Pr6Ni6P17 (I-43m)

The starting structure is that of Ce6Ni6P17 (I-43m), with Ce replaced by Pr.

VASP relaxed the atoms and the lattice in PBE, with PBE PAW potentials (P, Ni_pv, Pr_3), a 520 eV cutoff, Gaussian smearing of 0.1 eV and 4×4×4 k-points along the computed cell's own vectors. The spins are collinear and spin–orbit coupling is left out, so no moment has an orbital part. An atom's moment is the part within a sphere round it, so the atoms' moments needn't add up to the cell's.

Computing times, on virtual CPUs of a shared Intel Xeon server
Method | k-points | Work | Runs | Total CPU time
PBE (VASP) | 4×4×4 | 1 cell of 29 atoms, relaxed | 4 | 3.9 h
A total includes any relaxation, mostly from another method's geometry, and further runs for band edges, spin states, other properties or references, whose cells and meshes can differ.

The 4f electrons of Pr are frozen in the core, as in Pr³⁺, so no computed moment includes theirs. By Hund's rules the free ion has 3.2 μB, from spin and orbit together, and a crystal's field can lower that. The PBE formation energy is against the pure elements, each relaxed by the same method, and has no fitted corrections. In a test on known compounds, such values lay typically 0.05 eV per atom from measured enthalpies, and over 0.18 in one case of ten. It doesn't show whether the crystal is stable against other compounds.

Net spin moment of the 29-atom cell, without the 4f electrons of Pr: PBE gives 0.00 μB
Formation energy: PBE gives −0.885 eV/atom
Volume: PBE gives 17.94 Å³ per atom

In PBE the state given has no atom with a moment of 0.1 μB or more, and no gap or one of under 0.1 eV. Its spins started with sizes of 1.5 μB on Ni. The crystal was first relaxed from a start with parallel spins, and two other patterns of signs were then tried at that geometry. Both ended with much the same moments as the first. An order that wasn't tried may lie lower. The relaxation kept the symmetry of the atoms and their starting spins. Any distortions of under 0.02 Å were then averaged out.

The crystal is cubic (I-43m). Its 29-atom cell in fractional coordinates:
a, b, c = 8.775, 8.775, 8.775 Å; α, β, γ = 109.47°, 109.47°, 109.47°
P 0.6337 0.2309 0
P 0.4028 0.7691 0.7691
P 0.6337 0 0.2309
P 0.2309 0.6337 0
P 0 0.6337 0.2309
P 0.7691 0.4028 0.7691
P 0.7691 0.7691 0.4028
P 0 0.2309 0.6337
P 0.2309 0 0.6337
P 0.3663 0.3663 0.5972
P 0.5972 0.3663 0.3663
P 0.3663 0.5972 0.3663
P 0.4262 0 0
P 0 0.4262 0
P 0 0 0.4262
P 0.5738 0.5738 0.5738
P 0 0 0
Ni 0.5 0.75 0.25
Ni 0.75 0.5 0.25
Ni 0.25 0.75 0.5
Ni 0.25 0.5 0.75
Ni 0.5 0.25 0.75
Ni 0.75 0.25 0.5
Pr 0 0.7114 0.7114
Pr 0.2886 0 0.2886
Pr 0.2886 0.2886 0
Pr 0 0.2886 0.2886
Pr 0.7114 0 0.7114
Pr 0.7114 0.7114 0

Spin moments in μB, without the 4f electrons of Pr, in the same order of atoms:
PBE: 0.00 0.00 0.00 0.00 0.00 0.00 0.00 0.00 0.00 0.00 0.00 0.00 0.00 0.00 0.00 0.00 0.00 0.00 0.00 0.00 0.00 0.00 0.00 0.00 0.00 0.00 0.00 0.00 0.00